Relaxed structures: InGa4As5

In InGa4As5, every As atom was replaced by N, P or Sb. Each began in the structure of InGa4As5, and the atoms and the lattice relaxed within its symmetry.

InGa4As5 (Cm), relaxed in PBEsol (VASP):
{"group": "Cm", "cell": {"a": 13.469, "b": 4.064, "c": 9.955, "beta": 119.45}, "sites": [["As", "2a", 0.1039, 0.5, 0.666], ["As", "2a", 0.1976, 0, 0.0529], ["As", "2a", 0.3115, 0.5, 0.4531], ["As", "2a", 0.3976, 0, 0.8459], ["As", "2a", 0.4892, 0.5, 0.2314], ["Ga", "2a", 0.2025, 0, 0.809], ["Ga", "2a", 0.2968, 0.5, 0.1973], ["Ga", "2a", 0.4036, 0, 0.6029], ["Ga", "2a", 0.4965, 0.5, 0.9909], ["In", "2a", 0.1008, 0.5, 0.4006]]}

InGa4N5 (Cm), relaxed in PBEsol (VASP):
{"group": "Cm", "cell": {"a": 10.77, "b": 3.239, "c": 7.966, "beta": 119.42}, "sites": [["Ga", "2a", 0.2037, 0, 0.8121], ["Ga", "2a", 0.2953, 0.5, 0.1954], ["Ga", "2a", 0.4061, 0, 0.6048], ["Ga", "2a", 0.4947, 0.5, 0.9889], ["In", "2a", 0.1013, 0.5, 0.4013], ["N", "2a", 0.106, 0.5, 0.6731], ["N", "2a", 0.1956, 0, 0.0531], ["N", "2a", 0.317, 0.5, 0.4543], ["N", "2a", 0.3966, 0, 0.8439], ["N", "2a", 0.4836, 0.5, 0.223]]}

InGa4P5 (Cm), relaxed in HSE06 (VASP):
{"group": "Cm", "cell": {"a": 13.005, "b": 3.917, "c": 9.615, "beta": 119.38}, "sites": [["Ga", "2a", 0.2025, 0, 0.8091], ["Ga", "2a", 0.2968, 0.5, 0.1971], ["Ga", "2a", 0.4039, 0, 0.6031], ["Ga", "2a", 0.4964, 0.5, 0.9911], ["In", "2a", 0.1009, 0.5, 0.4006], ["P", "2a", 0.104, 0.5, 0.6664], ["P", "2a", 0.1974, 0, 0.0527], ["P", "2a", 0.3118, 0.5, 0.4531], ["P", "2a", 0.3976, 0, 0.8458], ["P", "2a", 0.4888, 0.5, 0.2309]]}

InGa4P5 (Cm), relaxed in PBEsol (VASP):
{"group": "Cm", "cell": {"a": 12.947, "b": 3.902, "c": 9.571, "beta": 119.4}, "sites": [["Ga", "2a", 0.2028, 0, 0.8096], ["Ga", "2a", 0.2965, 0.5, 0.197], ["Ga", "2a", 0.4039, 0, 0.6031], ["Ga", "2a", 0.4963, 0.5, 0.9905], ["In", "2a", 0.101, 0.5, 0.4009], ["P", "2a", 0.1042, 0.5, 0.6671], ["P", "2a", 0.1973, 0, 0.0529], ["P", "2a", 0.3122, 0.5, 0.4532], ["P", "2a", 0.3975, 0, 0.8456], ["P", "2a", 0.4884, 0.5, 0.2301]]}

InGa4Sb5 (Cm), relaxed in HSE06 (VASP):
{"group": "Cm", "cell": {"a": 14.586, "b": 4.399, "c": 10.78, "beta": 119.45}, "sites": [["Ga", "2a", 0.2021, 0, 0.8078], ["Ga", "2a", 0.2973, 0.5, 0.1976], ["Ga", "2a", 0.4031, 0, 0.6025], ["Ga", "2a", 0.4969, 0.5, 0.992], ["In", "2a", 0.1007, 0.5, 0.4004], ["Sb", "2a", 0.1033, 0.5, 0.6636], ["Sb", "2a", 0.198, 0, 0.0526], ["Sb", "2a", 0.3098, 0.5, 0.4526], ["Sb", "2a", 0.3979, 0, 0.8466], ["Sb", "2a", 0.4909, 0.5, 0.2342]]}

InGa4P5 (Cm), held on the lattice of InGa4As5, relaxed in HSE06 (VASP):
{"group": "Cm", "cell": {"a": 13.508, "b": 4.071, "c": 9.985, "beta": 119.4}, "sites": [["Ga", "2a", 0.0034, 0, 0.0074], ["Ga", "2a", 0.0958, 0.5, 0.3965], ["Ga", "2a", 0.2024, 0, 0.8025], ["Ga", "2a", 0.2982, 0.5, 0.192], ["In", "2a", 0.3997, 0, 0.6006], ["P", "2a", 0.0104, 0, 0.7675], ["P", "2a", 0.1021, 0.5, 0.1533], ["P", "2a", 0.1891, 0, 0.5471], ["P", "2a", 0.3023, 0.5, 0.9478], ["P", "2a", 0.3966, 0, 0.3352]]}

InGa4P5 (Cm), held on the lattice of InGa4As5, relaxed in PBEsol (VASP):
{"group": "Cm", "cell": {"a": 13.47, "b": 4.064, "c": 9.956, "beta": 119.45}, "sites": [["Ga", "2a", 0.0034, 0, 0.0078], ["Ga", "2a", 0.0958, 0.5, 0.3965], ["Ga", "2a", 0.2027, 0, 0.8026], ["Ga", "2a", 0.298, 0.5, 0.1917], ["In", "2a", 0.3997, 0, 0.6005], ["P", "2a", 0.0108, 0, 0.7681], ["P", "2a", 0.1021, 0.5, 0.1535], ["P", "2a", 0.1887, 0, 0.547], ["P", "2a", 0.3024, 0.5, 0.9477], ["P", "2a", 0.3965, 0, 0.3346]]}

InGa4P5 (Cm), held on the lattice of InGa4As5, relaxed in r2SCAN (VASP):
{"group": "Cm", "cell": {"a": 13.491, "b": 4.069, "c": 9.972, "beta": 119.43}, "sites": [["Ga", "2a", 0.2019, 0, 0.8085], ["Ga", "2a", 0.2975, 0.5, 0.1973], ["Ga", "2a", 0.4043, 0, 0.6036], ["Ga", "2a", 0.4964, 0.5, 0.9922], ["In", "2a", 0.1004, 0.5, 0.3995], ["P", "2a", 0.1035, 0.5, 0.6656], ["P", "2a", 0.1976, 0, 0.0523], ["P", "2a", 0.3115, 0.5, 0.453], ["P", "2a", 0.3978, 0, 0.8464], ["P", "2a", 0.4891, 0.5, 0.2316]]}
